Relaxed structures: Ni2AuCu

One point defect at a time was put into Ni2AuCu: Ni vacancy (site 1 of 2); Au-on-Ni antisite (site 1 of 2); Au vacancy. The perfect cell has 32 atoms. Its lattice was held, and the atoms relaxed.

Ni2AuCu (I-4m2), spin-polarized, relaxed in r2SCAN:
{"group": "I-4m2", "cell": {"a": 3.701, "c": 7.31}, "sites": [["Au", "2d", 0, 0.5, 0.75], ["Cu", "2b", 0, 0, 0.5], ["Ni", "2a", 0, 0, 0], ["Ni", "2c", 0, 0.5, 0.25]]}

A neutral Ni vacancy (site 1 of 2) in Ni2AuCu (I-4m2), 32-atom cell, spin-polarized, relaxed in r2SCAN:
{"group": "I-4m2", "cell": {"a": 7.403, "c": 14.619}, "sites": [["Au", "8i", 0, 0.2425, 0.8773], ["Au", "8i", 0, 0.2492, 0.3756], ["Cu", "2c", 0, 0.5, 0.25], ["Cu", "2d", 0, 0.5, 0.75], ["Cu", "4e", 0, 0, 0.2507], ["Cu", "8g", 0.2486, 0.2486, 0], ["Ni", "2b", 0, 0, 0.5], ["Ni", "4f", 0, 0.5, 0.5006], ["Ni", "8h", 0.2486, 0.2514, 0.75], ["Ni", "8i", 0, 0.2536, 0.6235], ["Ni", "8i", 0, 0.254, 0.1298]]}

A neutral Ni vacancy (site 1 of 2) in Ni2AuCu (I-4m2), 32-atom cell, spin-polarized, relaxed in PBEsol:
{"group": "I-4m2", "cell": {"a": 7.336, "c": 14.592}, "sites": [["Au", "8i", 0, 0.2422, 0.8781], ["Au", "8i", 0, 0.2478, 0.3748], ["Cu", "2c", 0, 0.5, 0.25], ["Cu", "2d", 0, 0.5, 0.75], ["Cu", "4e", 0, 0, 0.2495], ["Cu", "8g", 0.2499, 0.2499, 0.5], ["Ni", "2b", 0, 0, 0.5], ["Ni", "4f", 0, 0.5, 0.0001], ["Ni", "8h", 0.2479, 0.2521, 0.75], ["Ni", "8i", 0, 0.2542, 0.6244], ["Ni", "8i", 0, 0.2546, 0.1272]]}

A neutral Au-on-Ni antisite (site 1 of 2) in Ni2AuCu (I-4m2), 32-atom cell, spin-polarized, relaxed in r2SCAN:
{"group": "I-4m2", "cell": {"a": 7.403, "c": 14.619}, "sites": [["Au", "2a", 0, 0, 0], ["Au", "8i", 0, 0.2514, 0.3755], ["Au", "8i", 0, 0.2576, 0.8706], ["Cu", "2c", 0, 0.5, 0.25], ["Cu", "2d", 0, 0.5, 0.75], ["Cu", "4e", 0, 0, 0.2512], ["Cu", "8g", 0.2468, 0.2468, 0.5], ["Ni", "2b", 0, 0, 0.5], ["Ni", "4f", 0, 0.5, 0.5005], ["Ni", "8h", 0.2479, 0.2521, 0.25], ["Ni", "8i", 0, 0.2473, 0.6242], ["Ni", "8i", 0, 0.2526, 0.1312]]}

A neutral Au-on-Ni antisite (site 1 of 2) in Ni2AuCu (I-4m2), 32-atom cell, spin-polarized, relaxed in PBEsol:
{"group": "I-4m2", "cell": {"a": 7.336, "c": 14.592}, "sites": [["Au", "2a", 0, 0, 0], ["Au", "8i", 0, 0.2505, 0.3747], ["Au", "8i", 0, 0.2582, 0.8715], ["Cu", "2c", 0, 0.5, 0.25], ["Cu", "2d", 0, 0.5, 0.75], ["Cu", "4e", 0, 0, 0.2499], ["Cu", "8g", 0.2457, 0.2457, 0.5], ["Ni", "2b", 0, 0, 0.5], ["Ni", "4f", 0, 0.5, 0.0004], ["Ni", "8h", 0.2485, 0.2515, 0.25], ["Ni", "8i", 0, 0.2465, 0.6254], ["Ni", "8i", 0, 0.2525, 0.1291]]}

A neutral Au vacancy in Ni2AuCu (I-4m2), 32-atom cell, spin-polarized, relaxed in r2SCAN:
{"group": "I-4m2", "cell": {"a": 7.403, "c": 14.619}, "sites": [["Au", "2c", 0, 0.5, 0.25], ["Au", "4e", 0, 0, 0.2503], ["Au", "8g", 0.25, 0.25, 0], ["Cu", "8i", 0, 0.2494, 0.1252], ["Cu", "8i", 0, 0.2611, 0.6297], ["Ni", "2a", 0, 0, 0], ["Ni", "2b", 0, 0, 0.5], ["Ni", "4f", 0, 0.5, 0.5028], ["Ni", "8h", 0.2434, 0.2566, 0.75], ["Ni", "8i", 0, 0.2486, 0.3751], ["Ni", "8i", 0, 0.259, 0.8693]]}

A neutral Au vacancy in Ni2AuCu (I-4m2), 32-atom cell, spin-polarized, relaxed in PBEsol:
{"group": "I-4m2", "cell": {"a": 7.336, "c": 14.592}, "sites": [["Au", "2c", 0, 0.5, 0.25], ["Au", "4e", 0, 0, 0.2505], ["Au", "8g", 0.2497, 0.2497, 0.5], ["Cu", "8i", 0, 0.2491, 0.1253], ["Cu", "8i", 0, 0.2621, 0.6297], ["Ni", "2a", 0, 0, 0], ["Ni", "2b", 0, 0, 0.5], ["Ni", "4f", 0, 0.5, 0.5019], ["Ni", "8h", 0.2436, 0.2564, 0.75], ["Ni", "8i", 0, 0.248, 0.3747], ["Ni", "8i", 0, 0.2574, 0.8706]]}
